Relaxed structures: LaZnPO

Biaxial strain was applied to LaZnPO in the (100) plane. Positive strain is tensile. Indices refer to the conventional cell of the ordered crystal (P4/nmm). The atoms and the rest of the lattice relaxed, so that the only stress is the imposed one.

LaZnPO (P4/nmm), relaxed in PBE (VASP):
{"group": "P4/nmm", "origin": 2, "cell": {"a": 4.045, "c": 8.952}, "sites": [["La", "2c", 0.25, 0.25, 0.8611], ["O", "2a", 0.25, 0.75, 0], ["P", "2c", 0.25, 0.25, 0.3361], ["Zn", "2b", 0.25, 0.75, 0.5]]}

LaZnPO (P4/nmm), relaxed in PW91 (SIESTA):
{"group": "P4/nmm", "origin": 2, "cell": {"a": 4.051, "c": 8.956}, "sites": [["La", "2c", 0.25, 0.25, 0.86], ["O", "2a", 0.25, 0.75, 0], ["P", "2c", 0.25, 0.25, 0.3345], ["Zn", "2b", 0.25, 0.75, 0.5]]}

LaZnPO (P4/nmm), -1% biaxial strain in the (100) plane, relaxed in PBE (VASP):
{"group": "Pmmn", "origin": 2, "cell": {"a": 4.005, "b": 4.065, "c": 8.862}, "sites": [["La", "2b", 0.25, 0.75, 0.14], ["O", "2a", 0.25, 0.25, 0.001], ["P", "2b", 0.25, 0.75, 0.6649], ["Zn", "2a", 0.25, 0.25, 0.4999]]}

LaZnPO (P4/nmm), -1% biaxial strain in the (100) plane, relaxed in r2SCAN (VASP):
{"group": "Pmmn", "origin": 2, "cell": {"a": 3.987, "b": 4.048, "c": 8.841}, "sites": [["La", "2b", 0.25, 0.75, 0.1402], ["O", "2a", 0.25, 0.25, 0.001], ["P", "2b", 0.25, 0.75, 0.6624], ["Zn", "2a", 0.25, 0.25, 0.4998]]}

LaZnPO (P4/nmm), -0.5% biaxial strain in the (100) plane, relaxed in PBE (VASP):
{"group": "Pmmn", "origin": 2, "cell": {"a": 4.025, "b": 4.055, "c": 8.907}, "sites": [["La", "2b", 0.25, 0.75, 0.1394], ["O", "2a", 0.25, 0.25, 0.0005], ["P", "2b", 0.25, 0.75, 0.6644], ["Zn", "2a", 0.25, 0.25, 0.4999]]}

LaZnPO (P4/nmm), -0.5% biaxial strain in the (100) plane, relaxed in r2SCAN (VASP):
{"group": "Pmmn", "origin": 2, "cell": {"a": 4.007, "b": 4.037, "c": 8.886}, "sites": [["La", "2b", 0.25, 0.75, 0.1397], ["O", "2a", 0.25, 0.25, 0.0005], ["P", "2b", 0.25, 0.75, 0.6619], ["Zn", "2a", 0.25, 0.25, 0.4999]]}

LaZnPO (P4/nmm), +0.5% biaxial strain in the (100) plane, relaxed in PBE (VASP):
{"group": "Pmmn", "origin": 2, "cell": {"a": 4.036, "b": 4.066, "c": 8.996}, "sites": [["La", "2b", 0.25, 0.75, 0.1383], ["O", "2a", 0.25, 0.25, 0.0004], ["P", "2b", 0.25, 0.75, 0.6634], ["Zn", "2a", 0.25, 0.25, 0.4999]]}

LaZnPO (P4/nmm), +0.5% biaxial strain in the (100) plane, relaxed in r2SCAN (VASP):
{"group": "Pmmn", "origin": 2, "cell": {"a": 4.018, "b": 4.047, "c": 8.975}, "sites": [["La", "2b", 0.25, 0.75, 0.1386], ["O", "2a", 0.25, 0.25, 0.0005], ["P", "2b", 0.25, 0.75, 0.6609], ["Zn", "2a", 0.25, 0.25, 0.4999]]}

LaZnPO (P4/nmm), +1% biaxial strain in the (100) plane, relaxed in PBE (VASP):
{"group": "Pmmn", "origin": 2, "cell": {"a": 4.027, "b": 4.086, "c": 9.041}, "sites": [["La", "2b", 0.25, 0.75, 0.1377], ["O", "2a", 0.25, 0.25, 0.0008], ["P", "2b", 0.25, 0.75, 0.6629], ["Zn", "2a", 0.25, 0.25, 0.4998]]}

LaZnPO (P4/nmm), +1% biaxial strain in the (100) plane, relaxed in r2SCAN (VASP):
{"group": "Pmmn", "origin": 2, "cell": {"a": 4.008, "b": 4.068, "c": 9.02}, "sites": [["La", "2b", 0.25, 0.75, 0.138], ["O", "2a", 0.25, 0.25, 0.0009], ["P", "2b", 0.25, 0.75, 0.6605], ["Zn", "2a", 0.25, 0.25, 0.4998]]}

LaZnPO (P4/nmm), +1% biaxial strain in the (100) plane, relaxed in PW91 (SIESTA):
{"group": "Pmmn", "origin": 2, "cell": {"a": 4.035, "b": 4.091, "c": 9.045}, "sites": [["La", "2b", 0.25, 0.75, 0.1389], ["O", "2a", 0.25, 0.25, 0.0008], ["P", "2b", 0.25, 0.75, 0.6645], ["Zn", "2a", 0.25, 0.25, 0.4998]]}

LaZnPO (P4/nmm), +1% biaxial strain in the (100) plane, other dimensions held, relaxed in PBE (VASP):
{"group": "Pmmn", "origin": 2, "cell": {"a": 4.045, "b": 4.086, "c": 9.041}, "sites": [["La", "2b", 0.25, 0.75, 0.1373], ["O", "2a", 0.25, 0.25, 0.0006], ["P", "2b", 0.25, 0.75, 0.6627], ["Zn", "2a", 0.25, 0.25, 0.4998]]}

LaZnPO (P4/nmm), +1% biaxial strain in the (100) plane, other dimensions held, relaxed in r2SCAN (VASP):
{"group": "Pmmn", "origin": 2, "cell": {"a": 4.027, "b": 4.068, "c": 9.02}, "sites": [["La", "2b", 0.25, 0.75, 0.1376], ["O", "2a", 0.25, 0.25, 0.0006], ["P", "2b", 0.25, 0.75, 0.6603], ["Zn", "2a", 0.25, 0.25, 0.4998]]}
